Relaxed structures: HfB2

In strained HfB2, one B atom in 16 was replaced by N or Al. All runs used one cell of 24 atoms, in which the atoms and the lattice normal to the strained plane relaxed.

HfB2 (P6/mmm), under +1.6% of biaxial strain in the (0001) plane, relaxed in PBEsol (VASP):
{"group": "P6/mmm", "cell": {"a": 3.176, "c": 3.422}, "sites": [["B", "2d", "1/3", "2/3", 0.5], ["Hf", "1a", 0, 0, 0]]}

N substituting for B in HfB2 (P6/mmm), under +1.6% of biaxial strain in the (0001) plane, 1 in 16, relaxed in PBEsol (VASP):
24
Lattice="-3.176 -5.501 0 6.352 0 0 0 0 6.8196" pbc="T T T"
Hf 4.736 -2.767 0.003
Hf 1.565 -2.748 0.007
Hf -0.009 -0.021 0.007
B -1.545 -4.611 1.702
B 1.578 -4.59 1.702
B -0.008 -3.676 1.702
B 3.153 -3.68 1.702
B -0.193 -1.945 1.702
B 3.175 -1.783 1.702
B 4.752 -0.919 1.702
N 1.859 -0.761 1.702
Hf 0.02 -5.49 3.418
Hf 4.736 -2.767 3.4
Hf 1.565 -2.748 3.397
Hf -0.009 -0.021 3.397
B -1.6 -4.599 5.112
B 1.602 -4.576 5.112
B -0.005 -3.662 5.112
B 3.164 -3.674 5.112
B -0.015 -1.842 5.112
B 3.157 -1.837 5.112
B 1.582 -0.92 5.112
B 4.766 -0.924 5.112
Hf 0.02 -5.49 6.806

Al substituting for B in HfB2 (P6/mmm), under +1.6% of biaxial strain in the (0001) plane, 1 in 16, relaxed in PBEsol (VASP):
{"group": "P-6m2", "cell": {"a": 6.352, "c": 6.971}, "sites": [["Al", "1a", 0, 0, 0], ["B", "1b", 0, 0, 0.5], ["B", "1e", "2/3", "1/3", 0], ["B", "1f", "2/3", "1/3", 0.5], ["B", "3j", 0.0014, 0.5007, 0], ["B", "3j", 0.1801, 0.3603, 0], ["B", "3k", 0.0023, 0.5011, 0.5], ["B", "3k", 0.1665, 0.333, 0.5], ["Hf", "2h", "1/3", "2/3", 0.2529], ["Hf", "6n", 0.341, 0.1705, 0.2565]]}
